Computed properties of Au3InBi2 (Cmcm)

The starting structure is a calculated one from the Alexandria database (agm005665067).

Method
The geometry is from r2SCAN (VASP, 450 eV cutoff) under symmetry constraints. Values from PBEsol (VASP) and the machine-learned potential PET-OMat-S follow a separate relaxation.

Computing times, on virtual CPUs of a shared Intel Xeon server
Method | k-points | One run
r2SCAN (VASP) | 5×5×6 | not given
r2SCAN (GPAW) | 5×5×6 | 16 min on 8 CPUs
PBEsol (VASP) | 5×5×6 | not given
rSCAN (VASP) | 5×5×6 | not given
HSE06 (VASP) | 6×6×6 | not given
PET-OMat-S | n/a | under 1 s on 1 CPU
One run is the wall time to compute the 12-atom cell from scratch, at fixed geometry with those k-points, plus any analysis of its bands, orbitals and charges, which differs between methods. HSE06 (VASP) takes its exact exchange from every second k-point along each axis.

The density of states is a broadened average over interpolated bands, and can be 20% or more from the value at the Fermi level itself. The k-mesh alone can make changes of about 3% in the density of states, so its trend here is hardly resolved.

Structure
Orthorhombic, Cmcm (No. 63), with a = 13.652 Å, b = 7.778 Å, c = 5.578 Å
In 4c (0, 0.675, 1/4)
Au 4a (0, 0, 0), 8e (0.3466, 0, 0)
Bi 8g (0.1696, 0.166, 1/4)

Properties
Property | r2SCAN | PBEsol | PET-OMat-S
Formation energy (eV/atom) | −0.110 | −0.122 | −0.113
Volume per atom (Å³) | 24.68 | 24.04 | 25.33
Bulk modulus (GPa) | n/a | n/a | 68
Density of states within 0.4 eV of E_F (states/eV per atom) | 0.36 | 0.37 | n/a

It has no band gap in r2SCAN, and the states at the Fermi level are mainly Bi p and Au d. It has none in HSE06 either.

Stability
At 0 K, PET-OMat-S finds no imaginary vibration in a supercell of 24 atoms.